Ta2WRu4Co (C2/m)

Ta2WRu4Co was modelled from Nb2WRu4Co (C2/m; itself made from NbRu3 by substitution) by replacing Nb by Ta.

Method
The geometry is from r2SCAN (VASP, 450 eV cutoff) under symmetry constraints. Values from the machine-learned potential PET-OMat-S follow a separate relaxation.

Computing times, on virtual CPUs of a shared Intel Xeon server
Method | k-points | One run
r2SCAN (VASP) | 9×9×10 | 5.9 min on 16 CPUs
PET-OMat-S | n/a | under 1 s on 1 CPU
One run is the wall time to compute the 8-atom cell from scratch, at fixed geometry with those k-points, plus any analysis of its bands, orbitals and charges, which differs between methods.

The properties listed below are for a state with no moment on Co. The density of states is a broadened average over interpolated bands, and can be 20% or more from the value at the Fermi level itself.

Properties
Method | Formation energy (eV/atom) | Volume per atom (Å³) | Bulk modulus (GPa) | Density of states at E_F (states/eV per atom)
r2SCAN | −0.060 | 14.52 | n/a | 1.02
PET-OMat-S | −0.092 | 14.77 | 254 | n/a

It has no band gap in r2SCAN.

Stability
At 0 K, PET-OMat-S finds a vibration that is very soft or unstable.

Structure
data_Ta2WRu4Co
_symmetry_space_group_name_H-M 'C2/m'
_symmetry_Int_Tables_number 12
_cell_length_a 7.514
_cell_length_b 7.871
_cell_length_c 5.421
_cell_angle_alpha 90
_cell_angle_beta 133.58
_cell_angle_gamma 90
loop_
_atom_site_label
_atom_site_fract_x
_atom_site_fract_y
_atom_site_fract_z
Co1 0 0 0
Ta1 0.25 0.25 0
Ru1 0.25 0.25 0.5
Ru2 0 0 0.5
Ru3 0 0.5 0
W1 0 0.5 0.5